Relaxed structures: Ca2Zn3Ga4Sn

One point defect at a time was put into Ca2Zn3Ga4Sn: Sn-on-Ca antisite; Zn vacancy (5-fold site); C interstitial. The perfect cell has 30 atoms. Its lattice was held, and the atoms relaxed.

Ca2Zn3Ga4Sn (P-4m2), relaxed in r2SCAN:
{"group": "P-4m2", "cell": {"a": 4.227, "c": 11.177}, "sites": [["Ca", "2g", 0, 0.5, 0.7348], ["Ga", "1c", 0.5, 0.5, 0.5], ["Ga", "1d", 0, 0, 0.5], ["Ga", "2g", 0, 0.5, 0.1517], ["Sn", "1b", 0.5, 0.5, 0], ["Zn", "1a", 0, 0, 0], ["Zn", "2g", 0, 0.5, 0.369]]}

Ca2Zn3Ga4Sn (P-4m2), relaxed in PBEsol:
{"group": "P-4m2", "cell": {"a": 4.198, "c": 11.134}, "sites": [["Ca", "2g", 0, 0.5, 0.7354], ["Ga", "1c", 0.5, 0.5, 0.5], ["Ga", "1d", 0, 0, 0.5], ["Ga", "2g", 0, 0.5, 0.1525], ["Sn", "1b", 0.5, 0.5, 0], ["Zn", "1a", 0, 0, 0], ["Zn", "2g", 0, 0.5, 0.369]]}

A neutral Sn-on-Ca antisite in Ca2Zn3Ga4Sn (P-4m2), 30-atom cell, relaxed in r2SCAN:
30
Lattice="-4.2268 -4.2268 0 -8.4537 4.2268 0 0 0 -11.1768" pbc="T T T"
Zn -4.227 0 -11.167
Ga -10.567 0 -9.498
Ga -6.418 0.024 -9.502
Ga -2.036 -0.024 -9.502
Ca -4.227 -2.083 -8.262
Ca -4.227 2.083 -8.262
Sn -8.454 2.113 -7.826
Zn -10.567 0 -7.072
Zn -6.351 -0.003 -7.07
Zn -2.103 0.003 -7.07
Ga -4.22 -4.177 -5.557
Ga -6.34 -2.113 -5.617
Ga -2.165 -2.117 -5.559
Ga -8.46 -0.05 -5.557
Ga -4.227 0 -5.628
Ga -6.288 2.117 -5.559
Zn -8.454 2.113 -4.159
Zn -4.278 -2.053 -4.103
Zn -4.176 2.053 -4.103
Ca -10.567 0 -2.99
Ca -6.351 0.004 -2.972
Ca -2.103 -0.004 -2.972
Ga -4.218 -2.104 -1.694
Ga -8.454 2.113 -1.725
Ga -4.236 2.104 -1.694
Zn -4.229 -4.221 -0.067
Zn -8.452 -0.006 -0.067
Sn -6.34 -2.113 -0.011
Sn -10.554 2.107 -0.015
Sn -6.354 2.119 -0.015

A neutral Sn-on-Ca antisite in Ca2Zn3Ga4Sn (P-4m2), 30-atom cell, relaxed in PBEsol:
30
Lattice="-4.1976 -4.1976 0 -8.3955 4.198 0 0 0 -11.134" pbc="T T T"
Zn -4.198 0 -11.107
Ga -6.387 0.03 -9.45
Ga -2.008 -0.03 -9.45
Ga -10.494 0 -9.443
Ca -4.197 -2.066 -8.231
Ca -4.198 2.066 -8.231
Sn -8.395 2.099 -7.887
Zn -10.494 0 -7.031
Zn -6.308 -0.001 -7.038
Zn -2.087 0.001 -7.038
Ga -6.296 -2.099 -5.593
Ga -4.198 0 -5.604
Ga -4.195 -4.153 -5.537
Ga -2.144 -2.097 -5.541
Ga -8.398 -0.045 -5.537
Ga -6.251 2.098 -5.541
Zn -4.244 -2.042 -4.086
Zn -4.151 2.042 -4.086
Zn -8.395 2.099 -4.143
Ca -10.494 0 -2.976
Ca -6.307 0.002 -2.953
Ca -2.089 -0.002 -2.953
Ga -4.192 -2.081 -1.693
Ga -8.395 2.099 -1.728
Ga -4.203 2.081 -1.693
Zn -4.197 -4.191 -0.072
Zn -8.396 -0.006 -0.072
Sn -6.296 -2.099 -0.001
Sn -10.483 2.09 -0.013
Sn -6.308 2.108 -0.013

A neutral Zn vacancy (5-fold site) in Ca2Zn3Ga4Sn (P-4m2), 30-atom cell, relaxed in r2SCAN:
29
Lattice="-4.2268 -4.2268 0 -8.4537 4.2268 0 0 0 -11.1768" pbc="T T T"
Sn -6.34 -2.113 -11.175
Zn -4.227 0 -11.168
Ga -6.341 0.013 -9.479
Ga -2.112 -0.013 -9.479
Ga -10.567 0 -9.442
Ca -4.227 -2.108 -8.219
Ca -8.454 2.113 -8.232
Ca -4.227 2.108 -8.219
Zn -10.567 0 -6.967
Zn -6.356 0.022 -7.04
Zn -2.098 -0.022 -7.04
Ga -6.34 -2.113 -5.609
Ga -4.227 0 -5.614
Ga -8.43 0.143 -5.507
Ga -10.401 2.139 -5.493
Ga -6.506 2.087 -5.493
Ga -8.477 4.084 -5.507
Zn -4.169 -2.166 -4.179
Zn -8.511 -2.061 -4.179
Ca -10.567 0 -2.973
Ca -6.34 -0.007 -2.978
Ca -2.114 0.007 -2.978
Ga -8.454 2.113 -1.906
Ga -4.218 -2.108 -1.704
Ga -4.236 2.108 -1.704
Zn -8.465 0.013 -0.008
Sn -10.518 2.103 -0.025
Sn -6.389 2.124 -0.025
Zn -8.443 4.213 -0.008

A neutral Zn vacancy (5-fold site) in Ca2Zn3Ga4Sn (P-4m2), 30-atom cell, relaxed in PBEsol:
29
Lattice="-4.1976 -4.1976 0 -8.3955 4.198 0 0 0 -11.134" pbc="T T T"
Sn -6.296 -2.099 -11.115
Zn -4.198 0 -11.116
Ga -10.494 0 -9.414
Ga -6.302 0.034 -9.433
Ga -2.094 -0.033 -9.433
Ca -4.203 -2.092 -8.192
Ca -8.395 2.099 -8.204
Ca -4.193 2.092 -8.192
Zn -6.326 0.037 -6.998
Zn -2.07 -0.037 -6.998
Zn -10.494 0 -6.942
Ga -6.296 -2.099 -5.584
Ga -4.198 0 -5.588
Ga -8.384 0.155 -5.447
Ga -10.312 2.113 -5.43
Ga -6.479 2.085 -5.43
Ga -8.406 4.043 -5.447
Zn -8.449 -2.051 -4.159
Zn -4.144 -2.146 -4.159
Ca -10.494 0 -2.93
Ca -6.267 -0.035 -2.947
Ca -2.128 0.035 -2.947
Ga -8.395 2.099 -2.074
Ga -4.187 -2.096 -1.698
Ga -4.208 2.096 -1.698
Sn -10.4 2.091 -0.066
Sn -6.39 2.107 -0.066
Zn -12.576 -0.004 -0.031
Zn -8.412 0.005 -0.031

A neutral C interstitial in Ca2Zn3Ga4Sn (P-4m2), 30-atom cell, relaxed in r2SCAN:
31
Lattice="-4.2268 -4.2268 0 -8.4537 4.2268 0 0 0 -11.1768" pbc="T T T"
Sn -6.303 -2.07 -11.068
Sn -2.113 -2.113 -11.132
Sn -6.378 2.07 -11.068
Zn -8.454 -0.044 -11.048
Zn -4.227 0.044 -11.048
Zn 0 0 -10.807
Ga -10.534 0.011 -9.432
Ga -6.34 0 -9.385
Ga -2.147 -0.011 -9.432
Ca -4.227 2.113 -8.18
Ca -4.228 -2.123 -8.144
Ca -8.452 2.123 -8.144
Zn -10.562 0.006 -7.017
Zn -6.34 0 -6.977
Zn -2.119 -0.006 -7.017
Ga -2.113 -2.113 -5.565
Ga -8.459 -0.098 -5.565
Ga 0 0 -5.58
Ga -4.222 0.098 -5.565
Ga -6.41 -2.135 -5.543
Ga -6.271 2.135 -5.543
Zn -4.264 -2.037 -4.205
Zn -8.416 2.037 -4.205
Zn -4.227 2.113 -3.989
Ca -10.51 0.034 -2.952
Ca -2.171 -0.034 -2.952
Ca -6.34 0 -2.848
Ga -4.245 -2.283 -1.769
Ga -8.435 2.283 -1.769
C 0 0 -1.673
Ga -4.227 2.113 -1.56

A neutral C interstitial in Ca2Zn3Ga4Sn (P-4m2), 30-atom cell, relaxed in PBEsol:
31
Lattice="-4.1976 -4.1976 0 -8.3955 4.198 0 0 0 -11.134" pbc="T T T"
Sn -2.099 -2.099 -11.091
Sn -6.259 -2.063 -11.028
Zn -8.394 -0.026 -11.032
Zn -4.199 0.027 -11.032
Sn -6.334 2.063 -11.028
Zn 0 0 -10.751
Ga -10.447 0.013 -9.383
Ga -2.146 -0.013 -9.383
Ga -6.297 0 -9.348
Ca -4.198 2.099 -8.154
Ca -4.202 -2.112 -8.118
Ca -8.391 2.112 -8.118
Zn -10.489 0.004 -6.986
Zn -6.297 0 -6.961
Zn -2.104 -0.004 -6.986
Ga -6.361 -2.112 -5.525
Ga -2.099 -2.099 -5.543
Ga -8.395 -0.092 -5.547
Ga 0 0 -5.546
Ga -4.198 0.092 -5.547
Ga -6.232 2.112 -5.525
Zn -4.233 -2.02 -4.181
Zn -8.36 2.02 -4.181
Zn -4.198 2.099 -3.977
Ca -10.447 0.03 -2.935
Ca -2.146 -0.029 -2.935
Ca -6.297 0 -2.828
Ga -4.216 -2.246 -1.765
Ga -8.377 2.246 -1.765
C 0 0 -1.649
Ga -4.198 2.099 -1.567
